Relaxed structures: Hf2SnSiO8

In Hf2SnSiO8, one Si atom in 4 was replaced by Al, Ga or In. All runs used one cell of 48 atoms, in which the atoms and the lattice relaxed.

Al substituting for Si in Hf2SnSiO8 (I-4m2), 1 in 4, relaxed in PBEsol (VASP):
{"group": "I-42m", "cell": {"a": 9.415, "c": 12.917}, "sites": [["Al", "2a", 0, 0, 0], ["Hf", "4c", 0, 0.5, 0], ["Hf", "4e", 0, 0, 0.2311], ["Hf", "8i", 0.2492, 0.2492, 0.8732], ["O", "8i", 0.0939, 0.0939, 0.9052], ["O", "8i", 0.0949, 0.0949, 0.4185], ["O", "8i", 0.1502, 0.1502, 0.7332], ["O", "8i", 0.1548, 0.1548, 0.2352], ["O", "16j", 0.0901, 0.4079, 0.3373], ["O", "16j", 0.1501, 0.345, 0.0145], ["Si", "2b", 0, 0, 0.5], ["Si", "4d", 0, 0.5, 0.25], ["Sn", "8i", 0.2471, 0.2471, 0.6243]]}

Ga substituting for Si in Hf2SnSiO8 (I-4m2), 1 in 4, spin-polarized, relaxed in PBEsol (VASP):
{"group": "I-42m", "cell": {"a": 9.435, "c": 12.913}, "sites": [["Ga", "2a", 0, 0, 0], ["Hf", "4c", 0, 0.5, 0], ["Hf", "4e", 0, 0, 0.2442], ["Hf", "8i", 0.2487, 0.2487, 0.8713], ["O", "8i", 0.093, 0.093, 0.4157], ["O", "8i", 0.0943, 0.0943, 0.8972], ["O", "8i", 0.1522, 0.1522, 0.7285], ["O", "8i", 0.154, 0.154, 0.2356], ["O", "16j", 0.0901, 0.4083, 0.3369], ["O", "16j", 0.1493, 0.3441, 0.0125], ["Si", "2b", 0, 0, 0.5], ["Si", "4d", 0, 0.5, 0.25], ["Sn", "8i", 0.2484, 0.2484, 0.1222]]}

In substituting for Si in Hf2SnSiO8 (I-4m2), 1 in 4, spin-polarized, relaxed in PBEsol (VASP):
{"group": "I-42m", "cell": {"a": 9.451, "c": 13.015}, "sites": [["Hf", "4c", 0, 0.5, 0], ["Hf", "4e", 0, 0, 0.2608], ["Hf", "8i", 0.2495, 0.2495, 0.3681], ["In", "2a", 0, 0, 0], ["O", "8i", 0.0916, 0.0916, 0.4145], ["O", "8i", 0.0975, 0.0975, 0.8834], ["O", "8i", 0.1522, 0.1522, 0.2359], ["O", "8i", 0.1544, 0.1544, 0.7209], ["O", "16j", 0.089, 0.4073, 0.3362], ["O", "16j", 0.1471, 0.3413, 0.0104], ["Si", "2b", 0, 0, 0.5], ["Si", "4d", 0, 0.5, 0.25], ["Sn", "8i", 0.2425, 0.2425, 0.1198]]}

In substituting for Si in Hf2SnSiO8 (I-4m2), 1 in 4, spin-polarized, relaxed in revTPSS (VASP):
{"group": "I-42m", "cell": {"a": 9.503, "c": 13.105}, "sites": [["Hf", "4c", 0, 0.5, 0], ["Hf", "4e", 0, 0, 0.2623], ["Hf", "8i", 0.2495, 0.2495, 0.368], ["In", "2a", 0, 0, 0], ["O", "8i", 0.0914, 0.0914, 0.415], ["O", "8i", 0.0975, 0.0975, 0.8827], ["O", "8i", 0.1517, 0.1517, 0.237], ["O", "8i", 0.1544, 0.1544, 0.7209], ["O", "16j", 0.0891, 0.4078, 0.3357], ["O", "16j", 0.1467, 0.3412, 0.0097], ["Si", "2b", 0, 0, 0.5], ["Si", "4d", 0, 0.5, 0.25], ["Sn", "8i", 0.2414, 0.2414, 0.1198]]}
